Relaxed structures: WMoS3Te

In WMoS3Te, one S atom in 12 (site 3 of 3) was replaced by N or P. All runs used one cell of 24 atoms, in which the atoms and the lattice relaxed.

N substituting for S (site 3 of 3) in WMoS3Te (P3m1), 1 in 12, relaxed in PBE+D3(BJ) (VASP):
{"group": "P3m1", "cell": {"a": 6.438, "c": 12.421}, "sites": [["Mo", "1a", 0, 0, 0.2697], ["Mo", "3d", 0.5, 0, 0.2684], ["N", "1a", 0, 0, 0.8294], ["S", "1a", 0, 0, 0.6116], ["S", "1b", "1/3", "2/3", 0.3898], ["S", "3d", 0.3346, 0.1673, 0.3897], ["S", "3d", 0.5009, 0.0017, 0.8716], ["S", "3d", 0.5011, 0.0022, 0.6253], ["Te", "1b", "1/3", "2/3", 0.1108], ["Te", "3d", 0.3317, 0.1658, 0.1107], ["W", "1b", "1/3", "2/3", 0.7486], ["W", "3d", 0.3159, 0.158, 0.7477]]}

P substituting for S (site 3 of 3) in WMoS3Te (P3m1), 1 in 12, relaxed in PBE+D3(BJ) (VASP):
{"group": "P3m1", "cell": {"a": 6.488, "c": 12.312}, "sites": [["Mo", "1a", 0, 0, 0.2671], ["Mo", "3d", 0.5002, 0.0004, 0.2677], ["P", "1a", 0, 0, 0.8731], ["S", "1a", 0, 0, 0.6201], ["S", "1b", "1/3", "2/3", 0.3881], ["S", "3d", 0.0026, 0.5013, 0.6205], ["S", "3d", 0.3332, 0.1666, 0.3882], ["S", "3d", 0.5003, 0.0006, 0.8694], ["Te", "1b", "1/3", "2/3", 0.1092], ["Te", "3d", 0.333, 0.1665, 0.1083], ["W", "1b", "1/3", "2/3", 0.7453], ["W", "3d", 0.3322, 0.1661, 0.745]]}
